Relaxed structures: Sr2PtNSb

One point defect at a time was put into Sr2PtNSb: N vacancy; Sb vacancy. The perfect cell has 30 atoms. Its lattice was held, and the atoms relaxed.

Sr2PtNSb (P4/mmm), relaxed in BEEF-vdW (VASP):
{"group": "P4/mmm", "cell": {"a": 5.777, "c": 3.812}, "sites": [["N", "1b", 0, 0, 0.5], ["Pt", "1a", 0, 0, 0], ["Sb", "1c", 0.5, 0.5, 0], ["Sr", "2e", 0, 0.5, 0.5]]}

A neutral N vacancy in Sr2PtNSb (P4/mmm), 30-atom cell, relaxed in r2SCAN (our DFT code):
{"group": "I4/mmm", "cell": {"a": 8.097, "c": 22.593}, "sites": [["N", "2a", 0, 0, 0], ["N", "4e", 0, 0, 0.1698], ["N", "4e", 0, 0, 0.3394], ["Pt", "4e", 0, 0, 0.0854], ["Pt", "4e", 0, 0, 0.2539], ["Pt", "4e", 0, 0, 0.4318], ["Sb", "4d", 0, 0.5, 0.25], ["Sb", "8g", 0, 0.5, 0.0858], ["Sr", "8h", 0.249, 0.249, 0.5], ["Sr", "16m", 0.2453, 0.2453, 0.3342]]}

A neutral N vacancy in Sr2PtNSb (P4/mmm), 30-atom cell, relaxed in PBEsol (our DFT code):
{"group": "I4/mmm", "cell": {"a": 7.972, "c": 22.5}, "sites": [["N", "2a", 0, 0, 0], ["N", "4e", 0, 0, 0.1699], ["N", "4e", 0, 0, 0.3398], ["Pt", "4e", 0, 0, 0.0854], ["Pt", "4e", 0, 0, 0.2541], ["Pt", "4e", 0, 0, 0.4308], ["Sb", "4d", 0, 0.5, 0.25], ["Sb", "8g", 0, 0.5, 0.0842], ["Sr", "8h", 0.2494, 0.2494, 0.5], ["Sr", "16m", 0.246, 0.246, 0.3343]]}

A neutral N vacancy in Sr2PtNSb (P4/mmm), 30-atom cell, relaxed in BEEF-vdW (VASP):
{"group": "I4/mmm", "cell": {"a": 8.17, "c": 22.874}, "sites": [["N", "2a", 0, 0, 0], ["N", "4e", 0, 0, 0.1691], ["N", "4e", 0, 0, 0.3383], ["Pt", "4e", 0, 0, 0.0851], ["Pt", "4e", 0, 0, 0.253], ["Pt", "4e", 0, 0, 0.4317], ["Sb", "4d", 0, 0.5, 0.25], ["Sb", "8g", 0, 0.5, 0.0856], ["Sr", "8h", 0.2491, 0.2491, 0.5], ["Sr", "16m", 0.2443, 0.2443, 0.3342]]}

A neutral Sb vacancy in Sr2PtNSb (P4/mmm), 30-atom cell, relaxed in r2SCAN (our DFT code):
{"group": "I4/mmm", "cell": {"a": 8.097, "c": 22.593}, "sites": [["N", "4d", 0, 0.5, 0.25], ["N", "8g", 0, 0.5, 0.0833], ["Pt", "4c", 0, 0.5, 0], ["Pt", "8g", 0, 0.5, 0.1666], ["Sb", "2a", 0, 0, 0], ["Sb", "4e", 0, 0, 0.1594], ["Sb", "4e", 0, 0, 0.3395], ["Sr", "8f", 0.25, 0.25, 0.25], ["Sr", "16m", 0.2484, 0.2484, 0.085]]}

A neutral Sb vacancy in Sr2PtNSb (P4/mmm), 30-atom cell, relaxed in PBEsol (our DFT code):
{"group": "I4/mmm", "cell": {"a": 7.972, "c": 22.5}, "sites": [["N", "4d", 0, 0.5, 0.25], ["N", "8g", 0, 0.5, 0.0833], ["Pt", "4c", 0, 0.5, 0], ["Pt", "8g", 0, 0.5, 0.1666], ["Sb", "2a", 0, 0, 0], ["Sb", "4e", 0, 0, 0.1595], ["Sb", "4e", 0, 0, 0.3372], ["Sr", "8f", 0.25, 0.25, 0.25], ["Sr", "16m", 0.2493, 0.2493, 0.0848]]}

A neutral Sb vacancy in Sr2PtNSb (P4/mmm), 30-atom cell, relaxed in BEEF-vdW (VASP):
{"group": "I4/mmm", "cell": {"a": 8.17, "c": 22.874}, "sites": [["N", "4d", 0, 0.5, 0.25], ["N", "8g", 0, 0.5, 0.0833], ["Pt", "4c", 0, 0.5, 0], ["Pt", "8g", 0, 0.5, 0.1666], ["Sb", "2a", 0, 0, 0], ["Sb", "4e", 0, 0, 0.1597], ["Sb", "4e", 0, 0, 0.3392], ["Sr", "8f", 0.25, 0.25, 0.25], ["Sr", "16m", 0.2483, 0.2483, 0.0851]]}
